Crystal record: RbLiBr2 (Immm)

The starting structure is a calculated one from the Alexandria database (agm003612118).

Method
We optimised the atoms and lattice with plane-wave r2SCAN in our DFT code, keeping the symmetry. We then ran the hybrid HSE06 (VASP) on the result. For comparison we relaxed it with PBEsol (our DFT code).

Computing times, on virtual CPUs of a shared AMD EPYC server
Method | k-points | One run
r2SCAN (our DFT code) | 6×6×6 | 54 s on 1 CPU
PBEsol (our DFT code) | 6×6×6 | 32 s on 1 CPU
r2SCAN+SOC (our DFT code) | 6×6×6 | 62 s on 2 CPUs
HSE06 (VASP) | 3×3×3 | not given
DD-r2SCANH (VASP) | 3×3×3 | not given
HSE06+BSE (VASP) | 5×5×5 | not given
One run is the wall time to compute the 8-atom cell from scratch, at fixed geometry with those k-points, plus any analysis of its bands, orbitals and charges, which differs between methods. One run of DD-r2SCANH (VASP) leaves out the run for its permittivity. The time of a method with +BSE in its name includes its semilocal bands and screening, but not the run whose gap it borrows.

The formation energy's elemental references include the Br2 molecule.

Structure
The crystal is orthorhombic (Immm). Its primitive cell in fractional coordinates:
a, b, c = 4.303, 7.526, 8.915 Å; α, β, γ = 114.97°, 103.97°, 90°
Li 0.8979 0.8979 0.7959
Li 0.1021 0.1021 0.2041
Br 0 0.2568 0
Br 0 0.7432 0
Br 0.3075 0.8075 0.6149
Br 0.6925 0.1925 0.3851
Rb 0.6347 0.6347 0.2694
Rb 0.3653 0.3653 0.7306

Li has 4 Br at 2.50 to 2.57 Å.

Stability
At 0 K, r2SCAN finds no imaginary vibration at the zone centre, though the machine-learned potential MACE-MPA-0 finds a vibration that is very soft or unstable.

Properties
Property | r2SCAN | HSE06 | PBEsol
Band gap (eV) | 4.91 | 5.43 | 4.14
Formation energy (eV/atom) | −1.957 | n/a | −1.755
Volume per atom (Å³) | 31.54 | n/a | 30.56
Bulk modulus (GPa) | n/a | n/a | 17
Harmonic-mean electron mass (m_e) | 0.387 | n/a | 0.364

In r2SCAN the gap is direct; the valence edge is mainly Br p; the conduction edge is mainly Rb s and Br s. The hybrid DD-r2SCANH in the program VASP disagrees on the band gap, giving 7.30 eV. Excitons were added by the Bethe-Salpeter equation (HSE06+BSE, in VASP), on PBEsol bands moved rigidly to the gap of HSE06. The equation's k-mesh and limited bands can put its refractive index 5% off, or 10% near the absorption edge. HSE06's gap is often 1 to 3 eV too narrow in a wide-gap crystal, and about 1 eV in a thin film, which puts the excitons too low by as much, and an index up to 15% too high. In HSE06+BSE, the mean refractive index at 589 nm is 1.82.

Experiment
A sample of this composition has been made, with a cell that fits Cmcm (quoted by Gaebell and Meyer, 1984).